Relaxed structures: Nb10Pb7

In Nb10Pb7, every Pb atom was replaced by Si or Sn. Each began in the structure of Nb10Pb7, and the atoms and the lattice relaxed within its symmetry.

Nb10Si7 (P-31m), relaxed in PBEsol (our DFT code):
{"group": "P-31m", "cell": {"a": 7.64, "c": 5.281}, "sites": [["Nb", "2c", "1/3", "2/3", 0], ["Nb", "2d", "1/3", "2/3", 0.5], ["Nb", "6k", 0, 0.2617, 0.2672], ["Si", "1a", 0, 0, 0], ["Si", "6k", 0, 0.3927, 0.7528]]}

Nb10Si7 (P-31m), relaxed in r2SCAN+SOC (our DFT code):
{"group": "P-31m", "cell": {"a": 7.684, "c": 5.312}, "sites": [["Nb", "2c", "1/3", "2/3", 0], ["Nb", "2d", "1/3", "2/3", 0.5], ["Nb", "6k", 0, 0.2615, 0.2667], ["Si", "1a", 0, 0, 0], ["Si", "6k", 0, 0.3931, 0.7518]]}

Nb10Si7 (P-31m), relaxed in TM (VASP):
{"group": "P-31m", "cell": {"a": 7.652, "c": 5.292}, "sites": [["Nb", "2c", "1/3", "2/3", 0], ["Nb", "2d", "1/3", "2/3", 0.5], ["Nb", "6k", 0, 0.2615, 0.267], ["Si", "1a", 0, 0, 0], ["Si", "6k", 0, 0.393, 0.7533]]}

Nb10Si7 (P-31m), relaxed in HSE06 (our DFT code):
{"group": "P-31m", "cell": {"a": 7.653, "c": 5.291}, "sites": [["Nb", "2c", "1/3", "2/3", 0], ["Nb", "2d", "1/3", "2/3", 0.5], ["Nb", "6k", 0, 0.2612, 0.267], ["Si", "1a", 0, 0, 0], ["Si", "6k", 0, 0.3932, 0.7518]]}

Nb10Sn7 (P-31m), relaxed in PBEsol (our DFT code):
{"group": "P-31m", "cell": {"a": 8.207, "c": 5.591}, "sites": [["Nb", "2c", "1/3", "2/3", 0], ["Nb", "2d", "1/3", "2/3", 0.5], ["Nb", "6k", 0, 0.265, 0.2868], ["Sn", "1a", 0, 0, 0], ["Sn", "6k", 0, 0.3888, 0.7638]]}

Nb10Sn7 (P-31m), relaxed in r2SCAN+SOC (our DFT code):
{"group": "P-31m", "cell": {"a": 8.266, "c": 5.638}, "sites": [["Nb", "2c", "1/3", "2/3", 0], ["Nb", "2d", "1/3", "2/3", 0.5], ["Nb", "6k", 0, 0.2635, 0.289], ["Sn", "1a", 0, 0, 0], ["Sn", "6k", 0, 0.39, 0.7637]]}

Nb10Sn7 (P-31m), relaxed in TM (VASP):
{"group": "P-31m", "cell": {"a": 8.229, "c": 5.604}, "sites": [["Nb", "2c", "1/3", "2/3", 0], ["Nb", "2d", "1/3", "2/3", 0.5], ["Nb", "6k", 0, 0.2652, 0.2865], ["Sn", "1a", 0, 0, 0], ["Sn", "6k", 0, 0.3884, 0.7649]]}

Nb10Sn7 (P-31m), relaxed in HSE06 (our DFT code):
{"group": "P-31m", "cell": {"a": 8.191, "c": 5.692}, "sites": [["Nb", "2c", "1/3", "2/3", 0], ["Nb", "2d", "1/3", "2/3", 0.5], ["Nb", "6k", 0, 0.2526, 0.3102], ["Sn", "1a", 0, 0, 0], ["Sn", "6k", 0, 0.3958, 0.7673]]}

Nb10Sn7 (P-31m), held on the lattice of Nb10Pb7, relaxed in r2SCAN (our DFT code):
{"group": "P-31m", "cell": {"a": 8.275, "c": 6.078}, "sites": [["Nb", "2c", "1/3", "2/3", 0], ["Nb", "2d", "1/3", "2/3", 0.5], ["Nb", "6k", 0, 0.2397, 0.3321], ["Sn", "1a", 0, 0, 0], ["Sn", "6k", 0, 0.4047, 0.7612]]}

Nb10Sn7 (P-31m), held on the lattice of Nb10Pb7, relaxed in PBEsol (our DFT code):
{"group": "P-31m", "cell": {"a": 8.202, "c": 6.017}, "sites": [["Nb", "2c", "1/3", "2/3", 0], ["Nb", "2d", "1/3", "2/3", 0.5], ["Nb", "6k", 0, 0.2422, 0.3291], ["Sn", "1a", 0, 0, 0], ["Sn", "6k", 0, 0.4029, 0.7624]]}

Nb10Sn7 (P-31m), held on the lattice of Nb10Pb7, relaxed in r2SCAN+SOC (our DFT code):
{"group": "P-31m", "cell": {"a": 8.249, "c": 6.091}, "sites": [["Nb", "2c", "1/3", "2/3", 0], ["Nb", "2d", "1/3", "2/3", 0.5], ["Nb", "6k", 0, 0.2398, 0.3324], ["Sn", "1a", 0, 0, 0], ["Sn", "6k", 0, 0.4046, 0.7612]]}

Nb10Sn7 (P-31m), held on the lattice of Nb10Pb7, relaxed in TM (VASP):
{"group": "P-31m", "cell": {"a": 8.249, "c": 5.965}, "sites": [["Nb", "2c", "1/3", "2/3", 0], ["Nb", "2d", "1/3", "2/3", 0.5], ["Nb", "6k", 0, 0.2479, 0.3211], ["Sn", "1a", 0, 0, 0], ["Sn", "6k", 0, 0.3986, 0.7653]]}

Nb10Sn7 (P-31m), held on the lattice of Nb10Pb7, relaxed in HSE06 (our DFT code):
{"group": "P-31m", "cell": {"a": 8.258, "c": 5.993}, "sites": [["Nb", "2c", "1/3", "2/3", 0], ["Nb", "2d", "1/3", "2/3", 0.5], ["Nb", "6k", 0, 0.2406, 0.3306], ["Sn", "1a", 0, 0, 0], ["Sn", "6k", 0, 0.4039, 0.7623]]}
